Relaxed structures: Ni3Sn2Sb2

Films of Ni3Sn2Sb2 with (001) faces were cut to different thicknesses. Each has the bulk's composition, and bare surfaces. Indices refer to the conventional cell of the ordered crystal (C2/m). The in-plane lattice was held at the bulk's, and all atoms relaxed.

Ni3Sn2Sb2 (C2/m), relaxed in LDA:
{"group": "C2/m", "cell": {"a": 12.027, "b": 3.991, "c": 5.169, "beta": 102.55}, "sites": [["Ni", "2a", 0, 0, 0], ["Ni", "4i", 0.22, 0, 0.3294], ["Sb", "4i", 0.1714, 0, 0.8073], ["Sn", "4i", 0.0714, 0.5, 0.3073]]}

The (001) surface of Ni3Sn2Sb2 (C2/m), 5.0 Å film, relaxed in LDA:
7
Lattice="6.3358 0.0006 0 -1.2569 3.7872 0 0 0 16.3242" pbc="T T F"
Sb 4.34 3.543 6.452
Sn 1.565 2.622 7.139
Ni 3.634 1.206 7.451
Ni 1.067 0.354 8.162
Ni 3.579 3.29 8.873
Sn 5.648 1.874 9.186
Sb 2.873 0.953 9.873

The (001) surface of Ni3Sn2Sb2 (C2/m), 10.1 Å film, relaxed in LDA:
14
Lattice="6.3358 0.0006 0 -1.2569 3.7872 0 0 0 21.3698" pbc="T T F"
Sn 0.982 2.428 6.561
Ni 3.166 1.051 6.861
Sb 3.978 3.423 7.122
Ni 1.056 0.35 8.137
Sb 3.193 1.06 9.264
Sn -0.037 2.09 9.635
Ni 4.007 3.432 9.773
Ni 4.273 1.418 11.596
Sn 1.981 2.76 11.734
Sb 0.007 0.002 12.106
Ni 2.145 0.712 13.233
Sb 4.301 1.427 14.248
Ni 0.035 0.012 14.508
Sn 0.961 2.421 14.809

The (001) surface of Ni3Sn2Sb2 (C2/m), 15.1 Å film, relaxed in LDA:
21
Lattice="6.3358 0.0006 0 -1.2569 3.7872 0 0 0 26.4154" pbc="T T F"
Sn 0.957 2.42 6.58
Ni 3.156 1.047 6.854
Sb 3.968 3.419 7.123
Ni 1.045 0.347 8.144
Sb 3.187 1.058 9.247
Sn -0.06 2.082 9.649
Ni 4 3.43 9.776
Ni 4.294 1.425 11.557
Sn 1.969 2.756 11.658
Sb 5.044 3.776 12.224
Ni 2.134 0.708 13.208
Sb 4.302 1.428 14.191
Sn 1.041 2.448 14.758
Ni 5.053 3.779 14.858
Ni 5.347 1.774 16.639
Sn 3.07 3.121 16.767
Sb 1.081 0.359 17.168
Ni 3.223 1.07 18.271
Sb 5.378 1.785 19.293
Ni 1.112 0.369 19.561
Sn 2.053 2.784 19.836
